Relaxed structures: Rb2MnSe2

Biaxial strain was applied to Rb2MnSe2 in the (100) plane. Positive strain is tensile. The atoms and the rest of the lattice relaxed, so that the only stress is the imposed one.

Rb2MnSe2 (Ibam), spin-polarized, relaxed in PBE (Quantum ESPRESSO):
{"group": "Ibam", "cell": {"a": 7.377, "b": 13.896, "c": 6.698}, "sites": [["Mn", "4b", 0, 0.5, 0.25], ["Rb", "8j", 0.1676, 0.1461, 0], ["Se", "8j", 0.1855, 0.3993, 0]]}

Rb2MnSe2 (Ibam), -1.2% biaxial strain in the (100) plane, spin-polarized, relaxed in PBE (Quantum ESPRESSO):
{"group": "Ibam", "cell": {"a": 7.472, "b": 13.728, "c": 6.617}, "sites": [["Mn", "4b", 0, 0.5, 0.25], ["Rb", "8j", 0.1645, 0.1456, 0], ["Se", "8j", 0.1865, 0.3988, 0]]}

Rb2MnSe2 (Ibam), +1.2% biaxial strain in the (100) plane, spin-polarized, relaxed in PBE (Quantum ESPRESSO):
{"group": "Ibam", "cell": {"a": 7.293, "b": 14.061, "c": 6.778}, "sites": [["Mn", "4b", 0, 0.5, 0.25], ["Rb", "8j", 0.1701, 0.1465, 0], ["Se", "8j", 0.1844, 0.3998, 0]]}

Rb2MnSe2 (Ibam), +2.4% biaxial strain in the (100) plane, spin-polarized, relaxed in PBE (Quantum ESPRESSO):
{"group": "Ibam", "cell": {"a": 7.221, "b": 14.228, "c": 6.858}, "sites": [["Mn", "4b", 0, 0.5, 0.25], ["Rb", "8j", 0.1721, 0.1467, 0], ["Se", "8j", 0.1832, 0.4005, 0]]}

Rb2MnSe2 (Ibam), +2.4% biaxial strain in the (100) plane, other dimensions held, spin-polarized, relaxed in PBE (Quantum ESPRESSO):
{"group": "Ibam", "cell": {"a": 7.376, "b": 14.228, "c": 6.858}, "sites": [["Mn", "4b", 0, 0.5, 0.25], ["Rb", "8j", 0.1724, 0.1458, 0], ["Se", "8j", 0.182, 0.4011, 0]]}
